Relaxed structures: AuIn4

Films of AuIn4 with (110) faces were cut to different thicknesses. Each has the bulk's composition, and bare surfaces. The in-plane lattice was held at the bulk's, and all atoms relaxed.

AuIn4 (Ccce), relaxed in PBEsol (Quantum ESPRESSO):
{"group": "Ccce", "origin": 2, "cell": {"a": 6.264, "b": 12.073, "c": 6.377}, "sites": [["Au", "4b", 0, 0.25, 0.75], ["In", "16i", 0.1727, 0.1169, 0.0736]]}

The (110) surface of AuIn4 (Ccce), 5.6 Å film, relaxed in PBEsol (Quantum ESPRESSO):
10
Lattice="6.8008 0 0 0 6.3779 0 0 0 17.9263" pbc="T T F"
In 5.431 4.631 7.29
In 4.296 1.78 7.362
In 1.628 3.549 7.574
In 0.528 0.616 7.822
Au 3.009 5.916 8.231
Au 4.004 3.651 9.695
In 6.486 2.573 10.105
In 5.385 6.018 10.352
In 2.717 1.409 10.564
In 1.582 4.935 10.636

The (110) surface of AuIn4 (Ccce), 8.3 Å film, relaxed in PBEsol (Quantum ESPRESSO):
15
Lattice="6.8008 0 0 0 6.3779 0 0 0 20.7016" pbc="T T F"
In 0.292 1.194 6.756
In 0.556 4.209 7.505
In 4.315 4.225 7.592
Au 2.429 6.21 7.812
In 4.749 1.155 8.56
In 1.886 2.144 9.356
In 6.117 5.375 10.185
Au 4.225 3.309 10.351
In 2.333 5.375 10.517
In 6.564 2.144 11.346
In 3.701 1.155 12.142
Au 6.022 6.21 12.89
In 4.135 4.225 13.109
In 1.093 4.209 13.197
In 1.357 1.194 13.945

The (110) surface of AuIn4 (Ccce), 11.1 Å film, relaxed in PBEsol (Quantum ESPRESSO):
20
Lattice="6.8008 0 0 0 6.3779 0 0 0 23.4769" pbc="T T F"
In 0.469 1.366 6.634
In 0.632 4.35 7.478
In 4.44 4.305 7.74
Au 2.559 6.3 7.734
In 4.926 1.204 8.505
In 1.888 2.153 9.306
Au 4.226 3.237 10.42
In 2.275 5.298 10.383
In 6.054 5.35 10.403
In 6.594 2.011 11.382
In 3.294 1.178 12.095
In 3.834 4.217 13.074
In 0.811 4.269 13.094
Au 5.661 6.33 13.057
In 1.199 1.036 14.171
In 4.961 1.984 14.972
Au 0.528 3.267 15.743
In 5.448 5.262 15.737
In 2.455 5.217 15.999
In 2.618 1.823 16.843
